Relaxed structures: ZrTiPd2

Biaxial strain was applied to ZrTiPd2 in the (001) plane. Positive strain is tensile. Indices refer to the conventional cell of the ordered crystal (P4/mmm). The atoms and the rest of the lattice relaxed, so that the only stress is the imposed one.

ZrTiPd2 (P4/mmm), relaxed in MS-PBEl (VASP):
{"group": "P4/mmm", "cell": {"a": 3.104, "c": 7.069}, "sites": [["Pd", "2h", 0.5, 0.5, 0.2877], ["Ti", "1b", 0, 0, 0.5], ["Zr", "1a", 0, 0, 0]]}

ZrTiPd2 (P4/mmm), relaxed in LAK (VASP):
{"group": "P4/mmm", "cell": {"a": 3.155, "c": 7.202}, "sites": [["Pd", "2h", 0.5, 0.5, 0.2896], ["Ti", "1b", 0, 0, 0.5], ["Zr", "1a", 0, 0, 0]]}

ZrTiPd2 (P4/mmm), -0.5% biaxial strain in the (001) plane, relaxed in r2SCAN (our DFT code):
{"group": "P4/mmm", "cell": {"a": 3.086, "c": 7.116}, "sites": [["Pd", "2h", 0.5, 0.5, 0.2876], ["Ti", "1b", 0, 0, 0.5], ["Zr", "1a", 0, 0, 0]]}

ZrTiPd2 (P4/mmm), -0.5% biaxial strain in the (001) plane, relaxed in PBEsol (VASP):
{"group": "P4/mmm", "cell": {"a": 3.05, "c": 7.096}, "sites": [["Pd", "2h", 0.5, 0.5, 0.2843], ["Ti", "1b", 0, 0, 0.5], ["Zr", "1a", 0, 0, 0]]}

ZrTiPd2 (P4/mmm), -0.5% biaxial strain in the (001) plane, relaxed in MS-PBEl (VASP):
{"group": "P4/mmm", "cell": {"a": 3.089, "c": 7.105}, "sites": [["Pd", "2h", 0.5, 0.5, 0.2873], ["Ti", "1b", 0, 0, 0.5], ["Zr", "1a", 0, 0, 0]]}

ZrTiPd2 (P4/mmm), -0.5% biaxial strain in the (001) plane, relaxed in LAK (VASP):
{"group": "P4/mmm", "cell": {"a": 3.138, "c": 7.241}, "sites": [["Pd", "2h", 0.5, 0.5, 0.2893], ["Ti", "1b", 0, 0, 0.5], ["Zr", "1a", 0, 0, 0]]}

ZrTiPd2 (P4/mmm), -1% biaxial strain in the (001) plane, relaxed in r2SCAN (our DFT code):
{"group": "P4/mmm", "cell": {"a": 3.07, "c": 7.154}, "sites": [["Pd", "2h", 0.5, 0.5, 0.2868], ["Ti", "1b", 0, 0, 0.5], ["Zr", "1a", 0, 0, 0]]}

ZrTiPd2 (P4/mmm), -1% biaxial strain in the (001) plane, relaxed in PBEsol (VASP):
{"group": "P4/mmm", "cell": {"a": 3.035, "c": 7.145}, "sites": [["Pd", "2h", 0.5, 0.5, 0.2833], ["Ti", "1b", 0, 0, 0.5], ["Zr", "1a", 0, 0, 0]]}

ZrTiPd2 (P4/mmm), -1% biaxial strain in the (001) plane, relaxed in MS-PBEl (VASP):
{"group": "P4/mmm", "cell": {"a": 3.073, "c": 7.14}, "sites": [["Pd", "2h", 0.5, 0.5, 0.2867], ["Ti", "1b", 0, 0, 0.5], ["Zr", "1a", 0, 0, 0]]}

ZrTiPd2 (P4/mmm), -1% biaxial strain in the (001) plane, relaxed in LAK (VASP):
{"group": "P4/mmm", "cell": {"a": 3.123, "c": 7.278}, "sites": [["Pd", "2h", 0.5, 0.5, 0.2887], ["Ti", "1b", 0, 0, 0.5], ["Zr", "1a", 0, 0, 0]]}

ZrTiPd2 (P4/mmm), -1.5% biaxial strain in the (001) plane, relaxed in r2SCAN (our DFT code):
{"group": "P4/mmm", "cell": {"a": 3.055, "c": 7.197}, "sites": [["Pd", "2h", 0.5, 0.5, 0.2859], ["Ti", "1b", 0, 0, 0.5], ["Zr", "1a", 0, 0, 0]]}

ZrTiPd2 (P4/mmm), -1.5% biaxial strain in the (001) plane, relaxed in PBEsol (VASP):
{"group": "P4/mmm", "cell": {"a": 3.02, "c": 7.197}, "sites": [["Pd", "2h", 0.5, 0.5, 0.282], ["Ti", "1b", 0, 0, 0.5], ["Zr", "1a", 0, 0, 0]]}

ZrTiPd2 (P4/mmm), -1.5% biaxial strain in the (001) plane, relaxed in MS-PBEl (VASP):
{"group": "P4/mmm", "cell": {"a": 3.057, "c": 7.177}, "sites": [["Pd", "2h", 0.5, 0.5, 0.2859], ["Ti", "1b", 0, 0, 0.5], ["Zr", "1a", 0, 0, 0]]}

ZrTiPd2 (P4/mmm), -1.5% biaxial strain in the (001) plane, relaxed in LAK (VASP):
{"group": "P4/mmm", "cell": {"a": 3.107, "c": 7.317}, "sites": [["Pd", "2h", 0.5, 0.5, 0.2879], ["Ti", "1b", 0, 0, 0.5], ["Zr", "1a", 0, 0, 0]]}

ZrTiPd2 (P4/mmm), -1.5% biaxial strain in the (001) plane, other dimensions held, relaxed in r2SCAN (our DFT code):
{"group": "P4/mmm", "cell": {"a": 3.055, "c": 7.078}, "sites": [["Pd", "2h", 0.5, 0.5, 0.2861], ["Ti", "1b", 0, 0, 0.5], ["Zr", "1a", 0, 0, 0]]}

ZrTiPd2 (P4/mmm), -1.5% biaxial strain in the (001) plane, other dimensions held, relaxed in PBEsol (VASP):
{"group": "P4/mmm", "cell": {"a": 3.02, "c": 7.05}, "sites": [["Pd", "2h", 0.5, 0.5, 0.2829], ["Ti", "1b", 0, 0, 0.5], ["Zr", "1a", 0, 0, 0]]}

ZrTiPd2 (P4/mmm), -1.5% biaxial strain in the (001) plane, other dimensions held, relaxed in MS-PBEl (VASP):
{"group": "P4/mmm", "cell": {"a": 3.057, "c": 7.069}, "sites": [["Pd", "2h", 0.5, 0.5, 0.286], ["Ti", "1b", 0, 0, 0.5], ["Zr", "1a", 0, 0, 0]]}

ZrTiPd2 (P4/mmm), -1.5% biaxial strain in the (001) plane, other dimensions held, relaxed in LAK (VASP):
{"group": "P4/mmm", "cell": {"a": 3.107, "c": 7.204}, "sites": [["Pd", "2h", 0.5, 0.5, 0.2878], ["Ti", "1b", 0, 0, 0.5], ["Zr", "1a", 0, 0, 0]]}
